Relaxed structures: ScGe2TaO8

One point defect at a time was put into ScGe2TaO8: Ge vacancy (site 1 of 2); H interstitial. The perfect cell has 24 atoms. Its lattice was held, and the atoms relaxed.

ScGe2TaO8 (I-4m2), relaxed in r2SCAN+rVV10:
{"group": "I-4m2", "cell": {"a": 6.554, "c": 6.203}, "sites": [["Ge", "2b", 0, 0, 0.5], ["Ge", "2c", 0, 0.5, 0.25], ["O", "8i", 0, 0.1966, 0.6876], ["O", "8i", 0, 0.3159, 0.0475], ["Sc", "2a", 0, 0, 0], ["Ta", "2d", 0, 0.5, 0.75]]}

A neutral Ge vacancy (site 1 of 2) in ScGe2TaO8 (I-4m2), 24-atom cell, spin-polarized, relaxed in r2SCAN:
{"group": "P-4m2", "cell": {"a": 6.572, "c": 6.209}, "sites": [["Ge", "1b", 0.5, 0.5, 0], ["Ge", "2g", 0, 0.5, 0.2464], ["O", "4j", 0, 0.2008, 0.7054], ["O", "4j", 0, 0.3157, 0.0405], ["O", "4k", 0.1831, 0.5, 0.4495], ["O", "4k", 0.305, 0.5, 0.8106], ["Sc", "1a", 0, 0, 0], ["Sc", "1c", 0.5, 0.5, 0.5], ["Ta", "2g", 0, 0.5, 0.7459]]}

A neutral Ge vacancy (site 1 of 2) in ScGe2TaO8 (I-4m2), 24-atom cell, spin-polarized, relaxed in PBEsol:
{"group": "P-4m2", "cell": {"a": 6.571, "c": 6.205}, "sites": [["Ge", "1b", 0.5, 0.5, 0], ["Ge", "2g", 0, 0.5, 0.2515], ["O", "4j", 0, 0.2018, 0.6972], ["O", "4j", 0, 0.3157, 0.0445], ["O", "4k", 0.1847, 0.5, 0.4539], ["O", "4k", 0.3053, 0.5, 0.8092], ["Sc", "1a", 0, 0, 0], ["Sc", "1c", 0.5, 0.5, 0.5], ["Ta", "2g", 0, 0.5, 0.7501]]}

A neutral Ge vacancy (site 1 of 2) in ScGe2TaO8 (I-4m2), 24-atom cell, spin-polarized, relaxed in r2SCAN+rVV10:
{"group": "P-4m2", "cell": {"a": 6.554, "c": 6.203}, "sites": [["Ge", "1b", 0.5, 0.5, 0], ["Ge", "2g", 0, 0.5, 0.2455], ["O", "4j", 0, 0.2001, 0.7037], ["O", "4j", 0, 0.3154, 0.0396], ["O", "4k", 0.1834, 0.5, 0.4487], ["O", "4k", 0.305, 0.5, 0.8102], ["Sc", "1a", 0, 0, 0], ["Sc", "1c", 0.5, 0.5, 0.5], ["Ta", "2g", 0, 0.5, 0.7447]]}

A neutral H interstitial in ScGe2TaO8 (I-4m2), 24-atom cell, spin-polarized, relaxed in r2SCAN:
25
Lattice="0 0 6.2092 -6.5716 0 0 0 -6.5716 0" pbc="T T T"
O -2.103 -6.404 0.232
O -4.677 -0.347 0.793
H -4.732 -1.332 0.866
O -4.535 -3.024 1.147
O -1.958 -3.315 1.176
Ge -3.145 -6.51 1.571
Ta -6.563 -3.239 1.596
O -6.482 -5.232 1.959
O -0.139 -1.281 2.04
O -3.323 -5.251 2.728
O -3.015 -1.165 2.783
Ge -6.361 -6.528 3.135
Sc -3.227 -3.204 3.138
O -1.167 -3.352 3.449
O -5.32 -3.164 3.409
O -1.065 -6.39 4.32
O -5.135 -0.016 4.381
Ta -3.071 -6.489 4.493
Ge -6.517 -3.211 4.686
O -3.324 -4.519 5.041
O -3.151 -1.927 5.04
O -0.045 -1.998 5.941
O -6.41 -4.41 5.955
Sc -0.029 -6.468 6.199
Ge -3.224 -3.226 6.192

A neutral H interstitial in ScGe2TaO8 (I-4m2), 24-atom cell, spin-polarized, relaxed in PBEsol:
25
Lattice="0 0 6.2054 -6.5709 0 0 0 -6.5709 0" pbc="T T T"
Sc -0.031 -6.471 0.017
O -2.124 -6.387 0.196
O -4.681 -0.38 0.805
H -4.72 -1.394 0.909
O -1.984 -3.328 1.197
O -4.536 -2.974 1.151
Ge -3.146 -6.508 1.566
Ta -6.568 -3.233 1.585
O -6.522 -5.235 1.935
O -0.202 -1.272 2.007
O -3.3 -5.265 2.761
O -2.987 -1.148 2.807
Ge -6.327 -6.536 3.128
Sc -3.219 -3.199 3.124
O -1.171 -3.355 3.431
O -5.318 -3.148 3.379
O -1.057 -6.389 4.323
O -5.09 -0.007 4.433
Ta -3.066 -6.491 4.491
Ge -6.515 -3.212 4.674
O -3.323 -4.513 5.005
O -3.138 -1.916 5.013
O -0.066 -1.998 5.942
O -6.391 -4.412 5.958
Ge -3.224 -3.222 6.178

A neutral H interstitial in ScGe2TaO8 (I-4m2), 24-atom cell, spin-polarized, relaxed in r2SCAN+rVV10:
25
Lattice="0 0 6.2031 -6.554 0 0 0 -6.554 0" pbc="T T T"
O -2.095 -6.376 0.229
O -4.664 -0.354 0.795
H -4.714 -1.341 0.87
O -4.524 -3.006 1.147
O -1.956 -3.318 1.176
Ge -3.135 -6.489 1.568
Ta -6.546 -3.231 1.594
O -6.459 -5.218 1.956
O -0.151 -1.276 2.035
O -3.328 -5.235 2.725
O -2.994 -1.162 2.779
Ge -6.34 -6.512 3.132
Sc -3.22 -3.194 3.134
O -1.167 -3.354 3.446
O -5.306 -3.145 3.404
O -1.059 -6.362 4.316
O -5.119 -0.028 4.382
Ta -3.062 -6.47 4.489
Ge -6.5 -3.202 4.681
O -3.328 -4.507 5.034
O -3.134 -1.92 5.034
O -6.38 -4.399 5.949
O -0.057 -1.992 5.936
Sc -0.025 -6.451 6.195
Ge -3.216 -3.217 6.185
